Relaxed structures: Fe2CoMn

Biaxial strain was applied to Fe2CoMn in the (0001) plane. Positive strain is tensile. The atoms and the rest of the lattice relaxed, so that the only stress is the imposed one.

Fe2CoMn (R3m), -0.5% biaxial strain in the (0001) plane, spin-polarized, relaxed in PBE (VASP) (doubtful):
{"group": "R3m", "cell": {"a": 2.473, "c": 24.485}, "sites": [["Co", "3a", 0, 0, 0.2493], ["Fe", "3a", 0, 0, 0.7523], ["Fe", "3a", 0, 0, 0.999], ["Mn", "3a", 0, 0, 0.4995]]}

Fe2CoMn (R3m), -1% biaxial strain in the (0001) plane, spin-polarized, relaxed in PBE (VASP) (doubtful):
{"group": "R3m", "cell": {"a": 2.46, "c": 24.517}, "sites": [["Co", "3a", 0, 0, 0.2493], ["Fe", "3a", 0, 0, 0.7523], ["Fe", "3a", 0, 0, 0.999], ["Mn", "3a", 0, 0, 0.4994]]}

Fe2CoMn (R3m), -1.5% biaxial strain in the (0001) plane, spin-polarized, relaxed in PBE (VASP) (doubtful):
{"group": "R3m", "cell": {"a": 2.448, "c": 24.332}, "sites": [["Co", "3a", 0, 0, 0.7509], ["Fe", "3a", 0, 0, 0.2479], ["Fe", "3a", 0, 0, 0.9999], ["Mn", "3a", 0, 0, 0.5014]]}

Fe2CoMn (R3m), -1.5% biaxial strain in the (0001) plane, other dimensions held, spin-polarized, relaxed in PBE (VASP) (doubtful):
{"group": "R3m", "cell": {"a": 2.448, "c": 24.458}, "sites": [["Co", "3a", 0, 0, 0.7507], ["Fe", "3a", 0, 0, 0.0008], ["Fe", "3a", 0, 0, 0.2478], ["Mn", "3a", 0, 0, 0.5007]]}
